Relaxed structures: LiAuP2

One point defect at a time was put into LiAuP2: Li-on-P antisite (5-fold site); P vacancy (4-fold site); Au vacancy. The perfect cell has 32 atoms. Its lattice was held, and the atoms relaxed.

A neutral Li-on-P antisite (5-fold site) in LiAuP2 (Cc), 32-atom cell, relaxed in PBEsol:
32
Lattice="-6.0012 4.7267 4.5436 -6.0012 -4.7267 4.5436 0.7259 0 9.1073" pbc="T T T"
P -4.319 -0.893 3.779
Li -2.848 1.741 4.159
Au -2.294 -0.78 5.032
P -5.664 1.068 6.006
P -6.381 -1.001 6.27
Li -4.188 -2.125 6.698
Li -7.533 2.823 6.692
Li -4.711 3.223 6.712
Au -6.688 -4.055 7.17
Au -3.578 0.869 7.188
P -7.151 -0.982 8.314
P -8.017 1.029 8.436
P -4.737 -3.886 8.511
P -1.602 0.982 8.532
Au -11.018 -0.243 9.265
Li -5.622 1.853 9.293
Au -5.169 -0.839 9.588
P -8.882 0.62 10.402
P -5.418 -3.585 10.576
P -2.072 0.977 10.662
P -3.125 -0.973 10.753
P -6.266 3.819 10.82
Li -3.805 3.034 11.24
Li -7.629 -1.798 11.352
Au -6.744 0.644 11.719
P -4.662 1.054 12.919
P -6.483 3.817 12.998
Li -5.381 -2.557 13.332
P -9.749 -1.121 13.266
Li -8.38 1.831 13.522
Au -7.624 -0.856 14.122
Au -9.217 1.038 16.132

A neutral P vacancy (4-fold site) in LiAuP2 (Cc), 32-atom cell, relaxed in PBEsol:
31
Lattice="-6.0012 4.7267 4.5436 -6.0012 -4.7267 4.5436 0.7259 0 9.1073" pbc="T T T"
P -4.317 -1.008 3.743
Li -5.948 -2.961 4.518
Li -2.832 1.713 4.477
Au -2.235 -0.883 4.895
Au -5.428 3.875 5.272
P -6.842 -0.971 6.118
P -5.784 1.011 6.071
Li -4.322 -1.738 6.68
Li -7.525 2.853 6.861
Au -6.951 -3.857 7.128
Au -3.699 0.801 7.183
P -4.874 -3.736 8.228
P -7.232 -1.094 8.3
P -1.663 0.991 8.383
P -8.168 0.883 8.564
Li -5.746 1.65 9.134
Au -5.135 -0.928 9.416
P -5.23 -3.809 10.384
P -2.251 1.069 10.492
P -3.145 -0.954 10.701
P -8.574 1.058 10.709
P -6.212 3.694 10.687
Li -6.817 -1.84 11.327
Li -3.811 2.938 11.372
P -9.696 -0.636 11.723
Au -6.476 0.897 11.779
P -6.61 3.739 12.865
P -4.496 1.014 13.059
Li -8.434 1.96 13.546
Au -7.97 -0.823 13.664
Au -9.276 0.847 16.21

A neutral Au vacancy in LiAuP2 (Cc), 32-atom cell, relaxed in PBEsol:
31
Lattice="-6.0012 4.7267 4.5436 -6.0012 -4.7267 4.5436 0.7259 0 9.1073" pbc="T T T"
P -4.365 -1.032 3.776
Li -2.692 1.723 4.367
Li -6.013 -2.957 4.578
Au -5.407 3.812 4.832
Au -2.357 -0.91 5.023
P -5.766 1.03 6.056
P -6.678 -0.978 6.17
Li -4.293 -1.83 6.857
Li -7.296 3.172 6.862
Au -3.7 0.847 7.229
P -7.161 -1.017 8.299
P -0.791 -1.045 8.328
P -5.07 -3.742 8.396
P -8.05 1 8.438
P -1.696 0.98 8.515
Li -5.634 1.813 9.087
Au -5.097 -0.854 9.474
P -5.392 -3.702 10.546
P -8.57 1.015 10.571
P -9.458 -1.007 10.713
P -2.047 0.988 10.664
P -6.304 3.734 10.74
P -3.103 -0.921 10.766
Li -3.845 2.873 11.315
Li -7.041 -1.844 11.373
Au -6.53 0.855 11.772
P -10.032 -0.95 12.829
P -4.523 0.993 13.035
Li -8.568 1.813 13.671
Au -7.97 -0.844 14.023
Au -9.345 0.851 16.296
